Relaxed structures: MgCuSn

In MgCuSn, every Sn atom was replaced by Sb or Bi. Each began in the structure of MgCuSn, and the atoms and the lattice relaxed within its symmetry.

MgCuSn (F-43m), relaxed in PBEsol (VASP):
{"group": "F-43m", "cell": {"a": 6.156}, "sites": [["Cu", "4a", 0, 0, 0], ["Mg", "4d", 0.25, 0.25, 0.75], ["Sn", "4c", 0.25, 0.25, 0.25]]}

MgCuSb (F-43m), relaxed in PBEsol (VASP):
{"group": "F-43m", "cell": {"a": 6.167}, "sites": [["Cu", "4a", 0, 0, 0], ["Mg", "4d", 0.25, 0.25, 0.75], ["Sb", "4c", 0.25, 0.25, 0.25]]}

MgCuSb (F-43m), relaxed in PW91 (ABINIT):
{"group": "F-43m", "cell": {"a": 6.245}, "sites": [["Cu", "4a", 0, 0, 0], ["Mg", "4d", 0.25, 0.25, 0.75], ["Sb", "4c", 0.25, 0.25, 0.25]]}

MgCuBi (F-43m), relaxed in PW91 (ABINIT):
{"group": "F-43m", "cell": {"a": 6.431}, "sites": [["Bi", "4c", 0.25, 0.25, 0.25], ["Cu", "4a", 0, 0, 0], ["Mg", "4d", 0.25, 0.25, 0.75]]}

MgCuBi (F-43m), held on the lattice of MgCuSn, relaxed in PBEsol (VASP):
{"group": "F-43m", "cell": {"a": 6.156}, "sites": [["Bi", "4c", 0.25, 0.25, 0.25], ["Cu", "4a", 0, 0, 0], ["Mg", "4d", 0.25, 0.25, 0.75]]}

MgCuBi (F-43m), held on the lattice of MgCuSn, relaxed in PW91 (ABINIT):
{"group": "F-43m", "cell": {"a": 6.24}, "sites": [["Bi", "4c", 0.25, 0.25, 0.25], ["Cu", "4a", 0, 0, 0], ["Mg", "4d", 0.25, 0.25, 0.75]]}

MgCuBi (F-43m), held on the lattice of MgCuSn, relaxed in r2SCAN (GPAW):
{"group": "F-43m", "cell": {"a": 6.181}, "sites": [["Bi", "4c", 0.25, 0.25, 0.25], ["Cu", "4a", 0, 0, 0], ["Mg", "4d", 0.25, 0.25, 0.75]]}
